Relaxed structures: Ge3Si3N8

In Ge3Si3N8, every Ge atom was replaced by Zr or Hf. Each began in the structure of Ge3Si3N8, and the atoms and the lattice relaxed within its symmetry.

Zr3Si3N8 (P-6), relaxed in PBE (Quantum ESPRESSO):
{"group": "P-6", "cell": {"a": 8.405, "c": 3.171}, "sites": [["N", "1c", "1/3", "2/3", 0], ["N", "1f", "2/3", "1/3", 0.5], ["N", "3j", 0.3648, 0.0525, 0], ["N", "3k", 0.3124, 0.3016, 0.5], ["Si", "3k", 0.4286, 0.178, 0.5], ["Zr", "3j", 0.16, 0.7696, 0]]}

Hf3Si3N8 (P-6), unstable to distortion according to a learned potential, relaxed in PBE (Quantum ESPRESSO):
{"group": "P-6", "cell": {"a": 8.378, "c": 3.174}, "sites": [["Hf", "3j", 0.1628, 0.7725, 0], ["N", "1c", "1/3", "2/3", 0], ["N", "1f", "2/3", "1/3", 0.5], ["N", "3j", 0.3621, 0.0542, 0], ["N", "3k", 0.3117, 0.305, 0.5], ["Si", "3k", 0.427, 0.1804, 0.5]]}

Zr3Si3N8 (P-6), held on the lattice of Ge3Si3N8, relaxed in PBE (Quantum ESPRESSO):
{"group": "P-6", "cell": {"a": 7.884, "c": 3.019}, "sites": [["N", "1c", "1/3", "2/3", 0], ["N", "1f", "2/3", "1/3", 0.5], ["N", "3j", 0.402, 0.0174, 0], ["N", "3k", 0.2774, 0.2338, 0.5], ["Si", "3k", 0.4337, 0.1436, 0.5], ["Zr", "3j", 0.1263, 0.7362, 0]]}
